Hexagonal MgMn6Sn6 from first principles

The starting structure is Materials Project mp-1210657.

Method
VASP relaxed the atoms and the lattice in PBE, with PBE PAW potentials (Mg, Mn_pv, Sn_d), a 520 eV cutoff, Gaussian smearing of 0.1 eV and 6×6×3 k-points along the computed cell's own vectors. The spins are collinear and spin–orbit coupling is left out, so no moment has an orbital part. An atom's moment is the part within a sphere round it, so the atoms' moments needn't add up to the cell's. In a test, such moments on V to Ni lay typically 0.2 to 0.4 μB from measured ordered moments. In a test, a search of spin orders like the one below ended with antiparallel spins for three in four known antiferromagnets, and with parallel ones for seven in eight ferromagnets.

Computing times, on virtual CPUs of a shared Intel Xeon server
Method | k-points | Work | Runs | Total CPU time
PBE (VASP) | 6×6×3 | 1 cell of 13 atoms, relaxed | 6 | 4.2 h
A total includes any relaxation, mostly from another method's geometry, and further runs for band edges, spin states, other properties or references, whose cells and meshes can differ.

The PBE formation energy is against the pure elements, each relaxed by the same method, and has no fitted corrections. In a test on known compounds, such values lay typically 0.05 eV per atom from measured enthalpies, and over 0.18 in one case of ten. It doesn't show whether the crystal is stable against other compounds.

Results
Property | Method and value
Net spin moment of the 13-atom cell | PBE gives 13.90 μB
Formation energy | PBE gives 0.010 eV/atom
Volume | PBE gives 17.70 Å³ per atom

In PBE the state given has parallel spins, and no gap or one of under 0.1 eV. Its spins started with sizes of 4 μB on Mn. The crystal was first relaxed from a start with parallel spins, and two other patterns of signs were then tried at that geometry. The first state is the one given. The nearest other had antiparallel spins that cancel, and lay 18 meV per atom of Mn above it. An order that wasn't tried may lie lower. The relaxation kept the symmetry of the atoms and their starting spins. Any distortions of under 0.02 Å were then averaged out.

Structure
The crystal is hexagonal (P6/mmm). Its 13-atom cell in extended XYZ format, in Å:
13
Lattice="5.4436 0 0 -2.7218 4.7143 0 0 0 8.965" pbc="T T T"
Mg 0 0 0
Mn -1.361 2.357 2.231
Mn -1.361 2.357 6.734
Mn 1.361 2.357 2.231
Mn 1.361 2.357 6.734
Mn 2.722 0 2.231
Mn 2.722 0 6.734
Sn 0 0 2.889
Sn 0 0 6.076
Sn 2.722 1.571 0
Sn 0 3.143 0
Sn 2.722 1.571 4.482
Sn 0 3.143 4.482

Spin moments in μB, in the same order of atoms:
PBE: −0.02 2.42 2.42 2.42 2.42 2.42 2.42 −0.12 −0.12 −0.12 −0.12 −0.12 −0.12

Experiment
The measured lattice constant a is 5.5199 Å (Deb et al., 2026; the middle of 3 reports), while PBE gives 5.444 Å. The measured lattice constant c is 9.0373 Å (Pal et al., 2025; the middle of 3 reports), while PBE gives 8.965 Å. The measured ordered moment of Mn is 2.32 μB at 2 K (Mazet et al., 1999; the middle of 3 reports; it includes the orbital moment), while PBE gives 2.42 μB.